Computed properties of Ca2TaHfO6 (R3)

Ca2TaHfO6 was derived from Ca2TaPbO6 (R3) by replacing Pb by Hf.

PBEsol: plane-wave DFT (our DFT code), gave the structure
MACE-MPA-0: machine-learned potential, relaxed for itself

Computing times, on virtual CPUs of a shared AMD EPYC server
Method | k-points | One run
PBEsol (our DFT code) | 7×7×7 | 63 s on 1 CPU
MS-PBEl (VASP) | 7×7×7 | not given
r2SCAN (VASP) | 7×7×7 | not given
HSE06 (our DFT code) | 7×7×7 | 80 s on 6 CPUs
MACE-MPA-0 | n/a | under 1 s on 1 CPU
One run is the wall time to compute the 10-atom cell from scratch, at fixed geometry with those k-points, plus any analysis of its bands, orbitals and charges, which differs between methods.

The density of states is a broadened average over interpolated bands, and can be 20% or more from the value at the Fermi level itself.

The crystal is trigonal, R3 (No. 146, hexagonal axes), with a = 5.599 Å, c = 13.910 Å. Its sites are O 9b (0.3312, 0.0801, 0.1172), 9b (0.2603, 0.3472, 0.2860); Ca 3a (0, 0, 0.9777), 3a (0, 0, 0.4788); Ta 3a (0, 0, 0.7068); Hf 3a (0, 0, 0.2077).

Method | Formation energy (eV/atom) | Volume per atom (Å³) | Bulk modulus (GPa) | Density of states at E_F (states/eV per atom)
PBEsol | −3.128 | 12.59 | n/a | 0.30
MACE-MPA-0 | −3.251 | 13.05 | 144 | n/a

It has no band gap in PBEsol, and the states at the Fermi level are mainly Ta d and Hf d. It has none in HSE06 either.

At 0 K, MACE-MPA-0 finds no imaginary vibration in a supercell of 80 atoms.